Crystal record: Co3Mn2Pd2Ni (P-4m2)

Co3Mn2Pd2Ni was modelled from Co3Pt2Pd2Ni (P-4m2; itself made from CoPt by substitution) by replacing Pt by Mn.

The geometry is from r2SCAN (VASP, 500 eV cutoff) under symmetry constraints. Single-point runs followed with v2-sregTM (VASP). Values from PBEsol (VASP) and the machine-learned potential MACE-MPA-0 follow a separate relaxation.

Computing times, on virtual CPUs of a shared Intel Xeon server
Method | k-points | One run
r2SCAN (VASP) | 10×10×5 | not given
PBEsol (VASP) | 10×10×5 | not given
v2-sregTM (VASP) | 10×10×5 | not given
MACE-MPA-0 | n/a | under 1 s on 1 CPU
PBEsol+DMFT (w2dynamics) | 12×12×6 | 16 min on 16 CPUs
One run is the wall time to compute the 8-atom cell from scratch, at fixed geometry with those k-points, plus any analysis of its bands, orbitals and charges, which differs between methods. DMFT's k-points and times are for primitive cells, which can have fewer atoms, and one run covers its bands and all the iterations of its loop.

r2SCAN tends to overstate a metal's moments. The formation energy's elemental references include antiferromagnetic fcc Mn. v2-sregTM is a simplified and regularised form of Tao and Mo's meta-GGA. The density of states is a broadened average over interpolated bands, and can be 20% or more from the value at the Fermi level itself. The spins were started parallel, and another order may lie lower.

Tetragonal, P-4m2 (No. 115), with a = 3.696 Å, c = 7.611 Å
Co 1d (0, 0, 1/2), 1b (1/2, 1/2, 0), 1c (1/2, 1/2, 1/2)
Ni 1a (0, 0, 0)
Pd 2g (0, 1/2, 0.250)
Mn 2g (1/2, 0, 0.243)

Property | r2SCAN | PBEsol | MACE-MPA-0 | v2-sregTM
Formation energy (eV/atom) | −0.080 | 0.102 | 0.044 | n/a
Spin moment per atom (μB) | 1.85 | 1.56 | n/a | 1.77
Volume per atom (Å³) | 13.00 | 12.06 | 12.81 | n/a
Bulk modulus (GPa) | n/a | n/a | 144 | n/a
Density of states at E_F (states/eV per atom) | 0.60 | 1.46 | n/a | 0.82

It has no band gap in r2SCAN. Dynamical mean-field theory (PBEsol+DMFT in w2dynamics; U = 7.3 eV and J = 0.88 eV on Co d; U = 6 eV and J = 0.76 eV on Mn d; U = 8.5 eV and J = 0.93 eV on Ni d; U = 5.1 eV and J = 0.7 eV on Pd d) describes the paramagnet at 600 K. Such results depend on U and J. The paramagnet is a bad metal, in which d electrons of Mn scatter too strongly to form quasiparticles, so it has no mass enhancement. It has unscreened d moments of up to 3.7 μB.

At 0 K, MACE-MPA-0 finds no imaginary vibration in a supercell of 32 atoms.